Relaxed structures: NiTa2O6

In NiTa2O6, one Ni atom in 4 was replaced by Mg, P or Ti. All runs used one cell of 36 atoms, in which the atoms and the lattice relaxed.

Mg substituting for Ni in NiTa2O6 (P42/mnm), 1 in 4, spin-polarized, relaxed in r2SCAN:
{"group": "Immm", "cell": {"a": 6.675, "b": 6.693, "c": 18.225}, "sites": [["Mg", "2a", 0, 0, 0], ["Ni", "2c", 0, 0, 0.5], ["Ni", "4j", 0, 0.5, 0.2498], ["O", "4g", 0, 0.3106, 0], ["O", "4h", 0, 0.3099, 0.5], ["O", "8l", 0, 0.297, 0.3369], ["O", "8l", 0, 0.2974, 0.1631], ["O", "8m", 0.1912, 0, 0.2506], ["O", "8m", 0.2022, 0, 0.0879], ["O", "8m", 0.2025, 0, 0.4134], ["Ta", "4i", 0, 0, 0.1666], ["Ta", "4i", 0, 0, 0.3347], ["Ta", "4j", 0, 0.5, 0.0842], ["Ta", "4j", 0, 0.5, 0.4153]]}

Mg substituting for Ni in NiTa2O6 (P42/mnm), 1 in 4, spin-polarized, relaxed in PBEsol:
{"group": "Immm", "cell": {"a": 6.671, "b": 6.694, "c": 18.091}, "sites": [["Mg", "2a", 0, 0, 0], ["Ni", "2c", 0, 0, 0.5], ["Ni", "4j", 0, 0.5, 0.2499], ["O", "4g", 0, 0.3102, 0], ["O", "4h", 0, 0.3088, 0.5], ["O", "8l", 0, 0.2969, 0.3361], ["O", "8l", 0, 0.2976, 0.164], ["O", "8m", 0.193, 0, 0.2511], ["O", "8m", 0.2023, 0, 0.4144], ["O", "8m", 0.2024, 0, 0.0882], ["Ta", "4i", 0, 0, 0.1672], ["Ta", "4i", 0, 0, 0.3353], ["Ta", "4j", 0, 0.5, 0.0845], ["Ta", "4j", 0, 0.5, 0.4149]]}

Mg substituting for Ni in NiTa2O6 (P42/mnm), 1 in 4, spin-polarized, relaxed in r2SCAN+rVV10:
{"group": "Immm", "cell": {"a": 6.654, "b": 6.671, "c": 18.197}, "sites": [["Mg", "2a", 0, 0, 0], ["Ni", "2c", 0, 0, 0.5], ["Ni", "4j", 0, 0.5, 0.2499], ["O", "4g", 0, 0.3099, 0], ["O", "4h", 0, 0.3091, 0.5], ["O", "8l", 0, 0.2972, 0.3367], ["O", "8l", 0, 0.2976, 0.1634], ["O", "8m", 0.1919, 0, 0.2506], ["O", "8m", 0.202, 0, 0.0877], ["O", "8m", 0.2023, 0, 0.4136], ["Ta", "4i", 0, 0, 0.1667], ["Ta", "4i", 0, 0, 0.3347], ["Ta", "4j", 0, 0.5, 0.0842], ["Ta", "4j", 0, 0.5, 0.4154]]}

P substituting for Ni in NiTa2O6 (P42/mnm), 1 in 4, spin-polarized, relaxed in r2SCAN:
36
Lattice="-4.7263 4.803 0 -4.7154 -4.7923 0 4.7208 -0.0054 9.1498" pbc="T T T"
O -3.18 -3.099 0.009
O -6.144 -1.508 0.009
Ni -4.692 -0.006 0.009
O -3.222 1.465 0.009
O -5.969 3.269 0.009
P -4.755 4.377 0.009
O -3.908 3.851 1.36
O -5.691 0.973 1.548
Ta -2.321 2.373 1.542
Ta -2.375 -2.463 1.623
O -3.698 -0.949 1.636
O -1.045 1.043 1.875
O -6.228 -1.288 2.946
O -3.287 -3.433 2.983
O -1.347 -1.457 2.996
Ta -4.713 0.035 2.985
O -3.445 1.554 2.978
Ta -0.047 -0.014 3.159
O -3.817 -0.894 4.512
Ni -2.369 -2.367 4.617
O -5.642 0.92 4.574
O -0.921 0.914 4.594
Ni -2.375 2.43 4.55
O 0.904 -0.899 4.656
Ta -4.767 -0.009 6.008
O -1.507 -1.294 6.221
Ta 0.008 0.029 6.182
O -3.292 1.365 6.184
O 1.276 1.548 6.19
O -1.352 3.34 6.171
O -1.04 -3.755 7.292
O 1.023 -0.954 7.532
Ta -2.38 2.334 7.545
Ta -2.316 -2.425 7.625
O -0.97 0.967 7.62
O -3.903 -0.946 7.808

P substituting for Ni in NiTa2O6 (P42/mnm), 1 in 4, spin-polarized, relaxed in PBEsol:
36
Lattice="-4.7263 4.8003 0 -4.7234 -4.7974 0 4.7248 -0.0014 9.0528" pbc="T T T"
O -3.194 -3.125 0.009
O -6.158 -1.507 0.009
Ni -4.7 -0.005 0.009
O -3.233 1.472 0.009
O -5.983 3.279 0.009
P -4.761 4.398 0.009
O -3.908 3.851 1.367
O -5.696 0.974 1.514
Ta -2.322 2.37 1.537
Ta -2.383 -2.458 1.612
O -3.699 -0.949 1.589
O -1.038 1.025 1.828
O -6.224 -1.299 2.927
Ta -4.719 0.033 2.937
O -3.297 -3.435 2.968
O -1.353 -1.459 2.983
O -3.44 1.547 2.963
Ta -0.04 -0.02 3.13
O -3.815 -0.902 4.456
O -5.648 0.917 4.514
Ni -2.373 2.425 4.51
Ni -2.371 -2.374 4.56
O 0.909 -0.903 4.614
O -0.923 0.916 4.556
Ta -4.765 -0.019 5.94
O -1.499 -1.301 6.144
Ta 0.006 0.032 6.133
O -3.299 1.364 6.102
O 1.285 1.545 6.107
O -1.355 3.34 6.088
O -1.037 -3.774 7.242
Ta -2.32 -2.429 7.533
O 1.026 -0.951 7.482
Ta -2.385 2.341 7.458
O -0.971 0.972 7.557
O -3.906 -0.948 7.703

P substituting for Ni in NiTa2O6 (P42/mnm), 1 in 4, spin-polarized, relaxed in r2SCAN+rVV10:
36
Lattice="-4.701 4.7788 0 -4.6961 -4.774 0 4.6986 -0.0024 9.1401" pbc="T T T"
O -3.181 -3.099 0.009
O -6.108 -1.5 0.009
Ni -4.668 -0.009 0.009
O -3.213 1.455 0.009
O -5.945 3.255 0.009
P -4.738 4.37 0.009
O -3.887 3.84 1.357
O -5.663 0.962 1.536
Ta -2.309 2.363 1.538
Ta -2.371 -2.454 1.617
O -3.679 -0.942 1.629
O -1.037 1.032 1.87
O -6.203 -1.284 2.948
O -3.269 -3.421 2.988
O -1.337 -1.462 2.996
Ta -4.695 0.037 2.986
O -3.431 1.554 2.978
Ta -0.039 -0.024 3.156
O -3.791 -0.899 4.5
Ni -2.358 2.415 4.547
Ni -2.356 -2.362 4.611
O -5.62 0.915 4.571
O -0.921 0.912 4.586
O 0.908 -0.901 4.658
Ta -4.737 -0.021 6.001
O -1.505 -1.287 6.21
Ta 0.003 0.035 6.172
O -3.272 1.355 6.17
O 1.268 1.552 6.179
O -1.339 3.314 6.162
O -1.035 -3.745 7.288
O 1.019 -0.945 7.528
Ta -2.373 2.322 7.541
Ta -2.307 -2.413 7.62
O -0.964 0.96 7.622
O -3.884 -0.936 7.8

Ti substituting for Ni in NiTa2O6 (P42/mnm), 1 in 4, spin-polarized, relaxed in r2SCAN:
{"group": "Immm", "cell": {"a": 6.694, "b": 6.705, "c": 18.195}, "sites": [["Ni", "2c", 0, 0, 0.5], ["Ni", "4j", 0, 0.5, 0.249], ["O", "4e", 0.1942, 0.5, 0.5], ["O", "4f", 0.1916, 0.5, 0], ["O", "8l", 0, 0.1923, 0.2506], ["O", "8l", 0, 0.2011, 0.0859], ["O", "8l", 0, 0.205, 0.4134], ["O", "8m", 0.2033, 0.5, 0.1623], ["O", "8m", 0.2041, 0.5, 0.3374], ["Ta", "4i", 0, 0, 0.1691], ["Ta", "4i", 0, 0, 0.3351], ["Ta", "4j", 0, 0.5, 0.0837], ["Ta", "4j", 0, 0.5, 0.4133], ["Ti", "2a", 0, 0, 0]]}

Ti substituting for Ni in NiTa2O6 (P42/mnm), 1 in 4, spin-polarized, relaxed in PBEsol:
{"group": "Immm", "cell": {"a": 6.696, "b": 6.708, "c": 18.014}, "sites": [["Ni", "2c", 0, 0, 0.5], ["Ni", "4j", 0, 0.5, 0.2502], ["O", "4g", 0, 0.3041, 0], ["O", "4h", 0, 0.3076, 0.5], ["O", "8l", 0, 0.293, 0.1624], ["O", "8l", 0, 0.296, 0.338], ["O", "8m", 0.1939, 0, 0.2508], ["O", "8m", 0.1975, 0, 0.0824], ["O", "8m", 0.2058, 0, 0.4143], ["Ta", "4i", 0, 0, 0.1707], ["Ta", "4i", 0, 0, 0.3369], ["Ta", "4j", 0, 0.5, 0.0872], ["Ta", "4j", 0, 0.5, 0.4161], ["Ti", "2a", 0, 0, 0]]}

Ti substituting for Ni in NiTa2O6 (P42/mnm), 1 in 4, spin-polarized, relaxed in r2SCAN+rVV10:
{"group": "Immm", "cell": {"a": 6.672, "b": 6.682, "c": 18.167}, "sites": [["Ni", "2c", 0, 0, 0.5], ["Ni", "4j", 0, 0.5, 0.249], ["O", "4e", 0.1947, 0.5, 0.5], ["O", "4f", 0.1928, 0.5, 0], ["O", "8l", 0, 0.1934, 0.2507], ["O", "8l", 0, 0.2011, 0.0859], ["O", "8l", 0, 0.2049, 0.4137], ["O", "8m", 0.2031, 0.5, 0.1627], ["O", "8m", 0.2039, 0.5, 0.3371], ["Ta", "4i", 0, 0, 0.1693], ["Ta", "4i", 0, 0, 0.3351], ["Ta", "4j", 0, 0.5, 0.0835], ["Ta", "4j", 0, 0.5, 0.4134], ["Ti", "2a", 0, 0, 0]]}
